Relaxed structures: In5As3Sb2

One point defect at a time was put into In5As3Sb2: As-on-In antisite (site 1 of 3); Sb vacancy; H interstitial. The perfect cell has 30 atoms. Its lattice was held, and the atoms relaxed.

In5As3Sb2 (C2/m), relaxed in r2SCAN:
{"group": "C2/m", "cell": {"a": 13.015, "b": 5.846, "c": 9.207, "beta": 134.29}, "sites": [["As", "2c", 0, 0, 0.5], ["As", "4i", 0.2047, 0, 0.3027], ["In", "2d", 0, 0.5, 0.5], ["In", "4i", 0.0828, 0, 0.8868], ["In", "4i", 0.2192, 0.5, 0.3302], ["Sb", "4i", 0.1013, 0.5, 0.9057]]}

In5As3Sb2 (C2/m), relaxed in r2SCAN+D4:
{"group": "C2/m", "cell": {"a": 12.953, "b": 5.823, "c": 9.161, "beta": 134.26}, "sites": [["As", "2c", 0, 0, 0.5], ["As", "4i", 0.2048, 0, 0.3024], ["In", "2d", 0, 0.5, 0.5], ["In", "4i", 0.0829, 0, 0.8867], ["In", "4i", 0.219, 0.5, 0.33], ["Sb", "4i", 0.1012, 0.5, 0.9059]]}

A neutral As-on-In antisite (site 1 of 3) in In5As3Sb2 (C2/m), 30-atom cell, relaxed in r2SCAN:
30
Lattice="-6.4681 0 6.5517 6.5471 0 6.6303 -6.5076 8.7696 -0.0393" pbc="T T T"
Sb -1.915 2.972 0.594
As 0.562 0 2.231
In -5.792 5.842 2.151
As -3.019 0 3.244
In 3.206 0 3.345
In -3.227 2.934 3.279
As -3.225 5.779 3.295
As -0.76 0 4.344
In -0.685 5.868 4.418
As -0.671 2.78 4.602
As -7.179 5.99 4.563
In -4.536 0 5.558
In 1.843 2.92 5.843
In -4.664 5.85 5.803
Sb -4.599 2.911 5.969
Sb 2.104 0 6.061
Sb -1.875 5.798 7.185
Sb -2.053 0 7.294
In 4.816 0 7.253
In -1.749 2.904 7.305
In -8.256 5.866 7.266
As 0.763 2.9 8.627
As -5.745 5.869 8.588
In 0.641 0 8.68
In -5.752 2.928 8.742
As -3.186 2.991 9.886
In -3.187 5.835 9.87
In -0.646 2.902 11.009
As -0.586 0 11.18
Sb -4.559 5.858 12.56

A neutral As-on-In antisite (site 1 of 3) in In5As3Sb2 (C2/m), 30-atom cell, relaxed in PBEsol:
30
Lattice="-6.3707 0 6.5106 6.4879 0 6.6276 -6.4293 8.7126 -0.0585" pbc="T T T"
Sb -1.891 2.934 0.562
In -5.728 5.803 2.136
As 0.606 0 2.176
As -3.021 0 3.232
In 3.215 0 3.316
In -3.173 2.902 3.265
As -3.171 5.751 3.264
As -0.697 0 4.36
In -0.648 5.817 4.392
As -7.1 5.956 4.533
As -0.671 2.756 4.591
In -4.508 0 5.616
In 1.839 2.907 5.826
In -4.59 5.806 5.767
Sb 1.98 0 5.996
Sb -4.516 2.898 5.952
Sb -1.832 5.778 7.131
Sb -1.93 0 7.189
In -8.141 5.822 7.239
In 4.728 0 7.279
In -1.712 2.891 7.298
As -5.629 5.801 8.519
As 0.8 2.911 8.577
In 0.728 0 8.703
In -5.669 2.91 8.705
As -3.112 2.961 9.833
In -3.114 5.81 9.834
In -0.59 2.895 10.961
As -0.588 0 11.143
Sb -4.458 5.814 12.521

A neutral As-on-In antisite (site 1 of 3) in In5As3Sb2 (C2/m), 30-atom cell, relaxed in r2SCAN+D4:
30
Lattice="-6.4351 0 6.5201 6.5181 0 6.6026 -6.4766 8.7347 -0.0413" pbc="T T T"
Sb -1.902 2.959 0.588
In -5.764 5.82 2.137
As 0.568 0 2.215
As -3.016 0 3.234
In 3.2 0 3.327
In -3.209 2.921 3.265
As -3.209 5.761 3.276
As -0.748 0 4.336
In -0.679 5.842 4.396
As -7.146 5.962 4.539
As -0.67 2.773 4.581
In -4.525 0 5.556
In 1.838 2.909 5.82
In -4.639 5.826 5.779
Sb -4.574 2.899 5.94
Sb 2.075 0 6.026
Sb -1.861 5.776 7.149
Sb -2.025 0 7.25
In 4.782 0 7.234
In -8.216 5.842 7.23
In -1.74 2.893 7.271
As -5.709 5.842 8.541
In 0.655 0 8.649
As 0.768 2.893 8.583
In -5.722 2.915 8.699
As -3.167 2.974 9.838
In -3.168 5.813 9.826
In -0.638 2.892 10.957
As -0.589 0 11.127
Sb -4.533 5.836 12.501

A neutral Sb vacancy in In5As3Sb2 (C2/m), 30-atom cell, relaxed in r2SCAN:
29
Lattice="-6.4681 0 6.5517 6.5471 0 6.6303 -6.5076 8.7696 -0.0393" pbc="T T T"
Sb -2.03 2.874 0.616
As 0.835 0 2.078
In -5.784 5.826 2.144
In -3.27 2.895 3.281
As -3.247 5.969 3.351
In -0.772 0 4.296
In -0.678 5.855 4.428
As -0.613 2.834 4.606
As -7.121 5.935 4.567
In -4.594 0 5.787
In -4.66 5.82 5.828
Sb -4.549 2.912 5.935
In 1.847 2.949 5.868
Sb -1.697 0 7.089
Sb -1.99 5.896 7.207
In -1.819 2.929 7.333
In -8.327 5.84 7.293
In 4.924 0 7.44
As 0.7 2.913 8.549
As -5.808 5.856 8.51
In -5.745 2.944 8.735
In 0.665 0 8.841
In -3.048 0 9.737
As 3.237 0 9.773
As -3.207 2.801 9.942
In -3.231 5.875 9.872
In -0.639 2.915 11.019
As -0.683 0 11.277
Sb -4.51 5.858 12.526

A neutral Sb vacancy in In5As3Sb2 (C2/m), 30-atom cell, relaxed in PBEsol:
29
Lattice="-6.3707 0 6.5106 6.4879 0 6.6276 -6.4293 8.7126 -0.0585" pbc="T T T"
Sb -1.975 2.864 0.59
As 0.868 0 2.066
In -5.736 5.793 2.117
In -3.215 2.901 3.262
As -3.197 5.878 3.306
In -0.714 0 4.28
In -0.651 5.809 4.404
As -7.064 5.87 4.543
As -0.635 2.842 4.602
In -4.508 0 5.757
In 1.838 2.881 5.847
In -4.592 5.831 5.788
Sb -4.493 2.908 5.92
Sb -1.661 0 7.04
Sb -1.917 5.849 7.16
In -1.781 2.91 7.316
In -8.211 5.803 7.258
In 4.874 0 7.448
As 0.74 2.866 8.511
As -5.689 5.846 8.453
In -5.678 2.919 8.687
In 0.684 0 8.808
In -2.977 0 9.721
As 3.238 0 9.768
In -3.157 5.812 9.831
As -3.139 2.834 9.875
In -0.592 2.903 10.973
As -0.661 0 11.252
Sb -4.434 5.804 12.489

A neutral Sb vacancy in In5As3Sb2 (C2/m), 30-atom cell, relaxed in r2SCAN+D4:
29
Lattice="-6.4351 0 6.5201 6.5181 0 6.6026 -6.4766 8.7347 -0.0413" pbc="T T T"
Sb -2.013 2.861 0.61
As 0.835 0 2.074
In -5.759 5.805 2.126
In -3.252 2.892 3.266
As -3.226 5.924 3.324
In -0.76 0 4.287
In -0.672 5.831 4.409
As -7.089 5.908 4.544
As -0.612 2.826 4.585
In -4.573 0 5.77
In 1.843 2.923 5.841
In -4.633 5.812 5.8
Sb -4.53 2.905 5.91
Sb -1.691 0 7.061
Sb -1.972 5.874 7.171
In -1.81 2.918 7.295
In -8.286 5.816 7.253
In 4.894 0 7.408
As 0.703 2.895 8.509
As -5.773 5.84 8.468
In -5.718 2.93 8.688
In 0.671 0 8.794
In -3.038 0 9.707
As 3.226 0 9.738
In -3.21 5.842 9.828
As -3.185 2.811 9.885
In -0.631 2.903 10.97
As -0.685 0 11.226
Sb -4.488 5.83 12.471

A neutral H interstitial in In5As3Sb2 (C2/m), 30-atom cell, relaxed in r2SCAN:
31
Lattice="-6.4681 0 6.5517 6.5471 0 6.6303 -6.5076 8.7696 -0.0393" pbc="T T T"
Sb -1.958 2.93 0.626
As 0.636 0.022 2.014
In -5.798 5.862 2.134
In 3.203 0.033 3.304
In -3.293 2.889 3.275
As -3.252 5.83 3.302
In -0.705 6.277 4.374
In -7.268 8.506 4.357
As -0.639 2.707 4.649
H -0.993 4.209 4.62
As -7.199 5.782 4.565
In -4.706 0.034 5.844
In -4.68 5.862 5.826
In 1.852 2.954 5.894
Sb 1.89 0.014 5.95
Sb -4.543 2.943 5.968
Sb -1.893 5.855 7.184
Sb -8.434 8.758 7.184
In -8.338 5.844 7.289
In 4.664 0.012 7.381
In -1.805 2.917 7.375
As 0.733 2.958 8.597
As -5.831 5.82 8.568
In 0.714 0.064 8.755
In -5.783 2.94 8.759
In -3.248 5.831 9.831
As -3.214 2.944 9.869
As -3.255 8.753 9.872
In -0.661 2.989 11.002
As -0.664 0.182 11.196
Sb -4.561 5.879 12.492

A neutral H interstitial in In5As3Sb2 (C2/m), 30-atom cell, relaxed in PBEsol:
31
Lattice="-6.3707 0 6.5106 6.4879 0 6.6276 -6.4293 8.7126 -0.0585" pbc="T T T"
Sb -1.901 2.907 0.591
As 0.637 0.025 2
In -5.723 5.832 2.115
In 3.164 0.018 3.308
In -3.212 2.864 3.261
As -3.193 5.781 3.281
In -0.658 6.232 4.347
In -7.176 8.459 4.319
As -7.12 5.74 4.541
As -0.634 2.666 4.639
H -1.004 4.195 4.643
In -4.66 0.04 5.806
In -4.598 5.829 5.781
In 1.867 2.94 5.855
Sb 1.853 0.021 5.955
Sb -4.458 2.928 5.96
Sb -1.831 5.81 7.13
Sb -8.335 8.698 7.114
In -8.213 5.803 7.244
In 4.6 0.004 7.382
In -1.737 2.893 7.351
As 0.792 2.941 8.55
As -5.706 5.797 8.5
In 0.699 0.057 8.736
In -5.69 2.93 8.719
As -3.138 2.919 9.823
In -3.162 5.79 9.783
As -3.211 8.693 9.838
In -0.588 2.975 10.95
As -0.676 0.196 11.178
Sb -4.466 5.845 12.448

A neutral H interstitial in In5As3Sb2 (C2/m), 30-atom cell, relaxed in r2SCAN+D4:
31
Lattice="-6.4351 0 6.5201 6.5181 0 6.6026 -6.4766 8.7347 -0.0413" pbc="T T T"
Sb -1.94 2.917 0.619
As 0.633 0.025 2.005
In -5.769 5.84 2.119
In 3.186 0.035 3.292
In -3.268 2.878 3.263
As -3.234 5.8 3.284
In -7.236 8.476 4.339
In -0.697 6.249 4.354
As -7.168 5.76 4.54
As -0.638 2.693 4.63
H -0.993 4.194 4.605
In -4.687 0.035 5.818
In -4.654 5.838 5.798
Sb 1.876 0.014 5.927
Sb -4.517 2.932 5.944
In 1.852 2.942 5.868
Sb -1.877 5.83 7.147
Sb -8.394 8.722 7.148
In 4.637 0.011 7.348
In -1.79 2.904 7.341
In -8.296 5.819 7.252
As -5.795 5.797 8.524
As 0.741 2.948 8.557
In 0.709 0.064 8.714
In -5.751 2.93 8.717
As -3.193 2.934 9.824
In -3.226 5.809 9.784
As -3.242 8.721 9.828
In -0.649 2.977 10.955
As -0.669 0.183 11.147
Sb -4.537 5.855 12.433
